Relaxed structures: ZnAl2Te4

In ZnAl2Te4, one Al atom in 8 was replaced by Ni, Ga or In. All runs used one cell of 28 atoms, in which the atoms and the lattice relaxed.

ZnAl2Te4 (P-42m), relaxed in vdW-DF2 (SIESTA):
{"group": "P-42m", "cell": {"a": 6.167, "c": 6.331}, "sites": [["Al", "2f", 0, 0.5, 0.5], ["Te", "4n", 0.2684, 0.2684, 0.762], ["Zn", "1a", 0, 0, 0]]}

Ni substituting for Al in ZnAl2Te4 (P-42m), 1 in 8, spin-polarized, relaxed in r2SCAN (our DFT code):
{"group": "I222", "cell": {"a": 11.844, "b": 11.89, "c": 12.133}, "sites": [["Al", "2b", 0, 0.5, 0.5], ["Al", "2c", 0, 0, 0.5], ["Al", "2d", 0, 0.5, 0], ["Al", "8k", 0.2498, 0.2495, 0.9999], ["Ni", "2a", 0, 0, 0], ["Te", "8k", 0.1259, 0.1163, 0.8754], ["Te", "8k", 0.1325, 0.1177, 0.368], ["Te", "8k", 0.1336, 0.3832, 0.1324], ["Te", "8k", 0.1337, 0.3836, 0.632], ["Zn", "8k", 0.001, 0.2501, 0.7505]]}

Ni substituting for Al in ZnAl2Te4 (P-42m), 1 in 8, spin-polarized, relaxed in PBEsol (our DFT code) (doubtful):
{"group": "I222", "cell": {"a": 11.679, "b": 11.795, "c": 11.909}, "sites": [["Al", "2b", 0, 0.5, 0.5], ["Al", "2c", 0, 0, 0.5], ["Al", "2d", 0, 0.5, 0], ["Al", "8k", 0.2495, 0.2498, 0.9993], ["Ni", "2a", 0, 0, 0], ["Te", "8k", 0.125, 0.1141, 0.8747], ["Te", "8k", 0.1341, 0.1157, 0.3637], ["Te", "8k", 0.1365, 0.3858, 0.1365], ["Te", "8k", 0.1372, 0.3864, 0.6353], ["Zn", "8k", 0.002, 0.2509, 0.7506]]}

Ni substituting for Al in ZnAl2Te4 (P-42m), 1 in 8, spin-polarized, relaxed in HSE06 (our DFT code):
{"group": "I222", "cell": {"a": 11.811, "b": 11.935, "c": 12.154}, "sites": [["Al", "2b", 0, 0.5, 0.5], ["Al", "2c", 0, 0, 0.5], ["Al", "2d", 0, 0.5, 0], ["Al", "8k", 0.2495, 0.2493, 0.5003], ["Ni", "2a", 0, 0, 0], ["Te", "8k", 0.1268, 0.1183, 0.876], ["Te", "8k", 0.1324, 0.1174, 0.3685], ["Te", "8k", 0.1343, 0.3843, 0.1321], ["Te", "8k", 0.1345, 0.3842, 0.6309], ["Zn", "8k", 0.0012, 0.2513, 0.75]]}

Ni substituting for Al in ZnAl2Te4 (P-42m), 1 in 8, spin-polarized, relaxed in vdW-DF2 (SIESTA):
{"group": "I222", "cell": {"a": 12.285, "b": 12.343, "c": 12.622}, "sites": [["Al", "2b", 0, 0.5, 0.5], ["Al", "2c", 0, 0, 0.5], ["Al", "2d", 0, 0.5, 0], ["Al", "8k", 0.2499, 0.2495, 0.9998], ["Ni", "2a", 0, 0, 0], ["Te", "8k", 0.1283, 0.1155, 0.8751], ["Te", "8k", 0.1339, 0.1161, 0.3686], ["Te", "8k", 0.1351, 0.3846, 0.1319], ["Te", "8k", 0.1352, 0.3852, 0.6313], ["Zn", "8k", 0.0011, 0.25, 0.7504]]}

Ga substituting for Al in ZnAl2Te4 (P-42m), 1 in 8, relaxed in r2SCAN (our DFT code):
{"group": "I222", "cell": {"a": 11.886, "b": 11.893, "c": 12.188}, "sites": [["Al", "2b", 0, 0.5, 0.5], ["Al", "2c", 0, 0, 0.5], ["Al", "2d", 0, 0.5, 0], ["Al", "8k", 0.25, 0.2499, 0.9997], ["Ga", "2a", 0, 0, 0], ["Te", "8k", 0.1325, 0.3822, 0.1313], ["Te", "8k", 0.1326, 0.1173, 0.3685], ["Te", "8k", 0.1326, 0.3825, 0.6313], ["Te", "8k", 0.1333, 0.1169, 0.8681], ["Zn", "8k", 0.0005, 0.2496, 0.7503]]}

Ga substituting for Al in ZnAl2Te4 (P-42m), 1 in 8, relaxed in PBEsol (our DFT code):
{"group": "I222", "cell": {"a": 11.76, "b": 11.781, "c": 12.005}, "sites": [["Al", "2b", 0, 0.5, 0.5], ["Al", "2c", 0, 0, 0.5], ["Al", "2d", 0, 0.5, 0], ["Al", "8k", 0.25, 0.2501, 0.4996], ["Ga", "2a", 0, 0, 0], ["Te", "8k", 0.1347, 0.1152, 0.3652], ["Te", "8k", 0.1347, 0.3843, 0.1346], ["Te", "8k", 0.1348, 0.3847, 0.6346], ["Te", "8k", 0.1353, 0.1148, 0.865], ["Zn", "8k", 0.0006, 0.2496, 0.7503]]}

Ga substituting for Al in ZnAl2Te4 (P-42m), 1 in 8, relaxed in HSE06 (our DFT code):
{"group": "I222", "cell": {"a": 11.868, "b": 11.88, "c": 12.22}, "sites": [["Al", "2b", 0, 0.5, 0.5], ["Al", "2c", 0, 0, 0.5], ["Al", "2d", 0, 0.5, 0], ["Al", "8k", 0.2499, 0.25, 0.4997], ["Ga", "2a", 0, 0, 0], ["Te", "8k", 0.133, 0.1169, 0.3692], ["Te", "8k", 0.133, 0.3827, 0.1305], ["Te", "8k", 0.1331, 0.383, 0.6305], ["Te", "8k", 0.1338, 0.1168, 0.8688], ["Zn", "8k", 0.0004, 0.2498, 0.7503]]}

Ga substituting for Al in ZnAl2Te4 (P-42m), 1 in 8, relaxed in vdW-DF2 (SIESTA):
{"group": "I222", "cell": {"a": 12.338, "b": 12.371, "c": 12.662}, "sites": [["Al", "2b", 0, 0.5, 0.5], ["Al", "2c", 0, 0, 0.5], ["Al", "2d", 0, 0.5, 0], ["Al", "8k", 0.2494, 0.2496, 0.4992], ["Ga", "2a", 0, 0, 0], ["Te", "8k", 0.1335, 0.1156, 0.3686], ["Te", "8k", 0.1336, 0.3832, 0.1307], ["Te", "8k", 0.1344, 0.3841, 0.6304], ["Te", "8k", 0.137, 0.1166, 0.8668], ["Zn", "8k", 0.0012, 0.2498, 0.7501]]}

In substituting for Al in ZnAl2Te4 (P-42m), 1 in 8, relaxed in r2SCAN (our DFT code):
{"group": "I222", "cell": {"a": 11.909, "b": 12.006, "c": 12.225}, "sites": [["Al", "2b", 0, 0.5, 0.5], ["Al", "2c", 0, 0, 0.5], ["Al", "2d", 0, 0.5, 0], ["Al", "8k", 0.2482, 0.2476, 0.4987], ["In", "2a", 0, 0, 0], ["Te", "8k", 0.1306, 0.1167, 0.368], ["Te", "8k", 0.132, 0.382, 0.1303], ["Te", "8k", 0.1332, 0.3825, 0.6292], ["Te", "8k", 0.1405, 0.1241, 0.8615], ["Zn", "8k", 0.001, 0.2521, 0.7488]]}

In substituting for Al in ZnAl2Te4 (P-42m), 1 in 8, relaxed in PBEsol (our DFT code):
{"group": "I222", "cell": {"a": 11.785, "b": 11.883, "c": 12.045}, "sites": [["Al", "2b", 0, 0.5, 0.5], ["Al", "2c", 0, 0, 0.5], ["Al", "2d", 0, 0.5, 0], ["Al", "8k", 0.2483, 0.2478, 0.4988], ["In", "2a", 0, 0, 0], ["Te", "8k", 0.1328, 0.1147, 0.3648], ["Te", "8k", 0.1341, 0.384, 0.1337], ["Te", "8k", 0.1353, 0.3847, 0.6325], ["Te", "8k", 0.1424, 0.1217, 0.8584], ["Zn", "8k", 0.0009, 0.2519, 0.7488]]}

In substituting for Al in ZnAl2Te4 (P-42m), 1 in 8, relaxed in HSE06 (our DFT code):
{"group": "I222", "cell": {"a": 11.889, "b": 11.992, "c": 12.254}, "sites": [["Al", "2b", 0, 0.5, 0.5], ["Al", "2c", 0, 0, 0.5], ["Al", "2d", 0, 0.5, 0], ["Al", "8k", 0.2482, 0.2475, 0.4987], ["In", "2a", 0, 0, 0], ["Te", "8k", 0.131, 0.1163, 0.3687], ["Te", "8k", 0.1325, 0.3824, 0.1296], ["Te", "8k", 0.1336, 0.3828, 0.6284], ["Te", "8k", 0.1409, 0.1237, 0.8624], ["Zn", "8k", 0.0009, 0.2521, 0.7488]]}

In substituting for Al in ZnAl2Te4 (P-42m), 1 in 8, relaxed in vdW-DF2 (SIESTA):
{"group": "I222", "cell": {"a": 12.361, "b": 12.474, "c": 12.703}, "sites": [["Al", "2b", 0, 0.5, 0.5], ["Al", "2c", 0, 0, 0.5], ["Al", "2d", 0, 0.5, 0], ["Al", "8k", 0.2477, 0.2472, 0.4986], ["In", "2a", 0, 0, 0], ["Te", "8k", 0.1318, 0.115, 0.3683], ["Te", "8k", 0.1338, 0.3838, 0.13], ["Te", "8k", 0.1348, 0.3843, 0.6286], ["Te", "8k", 0.1431, 0.1234, 0.8611], ["Zn", "8k", 0.0012, 0.2524, 0.7489]]}
